SrAg3AuSb2 (R3m)

The starting structure is that of SrAg4Sb2 (R-3m), with 1/4 of the Ag replaced by Au in one ordered arrangement.

PBEsol: plane-wave DFT (Quantum ESPRESSO), gave the structure
MACE-MPA-0: machine-learned potential, relaxed for itself

Computing times, on virtual CPUs of a shared server
Method | k-points | One run
PBEsol (Quantum ESPRESSO) | 10×10×10 | 2.9 min on 16 CPUs
MACE-MPA-0 | n/a | under 1 s on 1 CPU
One run is the wall time to compute the 7-atom cell from scratch, at fixed geometry with those k-points, plus any analysis of its bands, orbitals and charges, which differs between methods.

A machine-learned potential finds that this structure, once disturbed, distorts and gains at least 11 meV per atom. The density of states is a broadened average over interpolated bands, and can be 20% or more from the value at the Fermi level itself.

The crystal is trigonal (R3m). Its primitive cell in fractional coordinates:
a, b, c = 4.693, 4.693, 8.655 Å; α, β, γ = 105.73°, 105.73°, 60°
Sr 0 0 0.0001
Ag 0.1437 0.1437 0.4312
Ag 0.4334 0.4334 0.3003
Ag 0.5616 0.5616 0.6848
Sb 0.257 0.257 0.7709
Sb 0.7456 0.7456 0.2368
Au 0.8586 0.8586 0.5759

Property | Method and value
Formation energy (eV/atom) | PBEsol gives −0.304, MACE-MPA-0 gives −0.301
Volume per atom (Å³) | PBEsol gives 22.40, MACE-MPA-0 gives 23.87
Density of states at E_F (states/eV per atom) | PBEsol gives 0.18

It has no band gap in PBEsol.

At 0 K, MACE-MPA-0 finds almost no stiffness against one strain.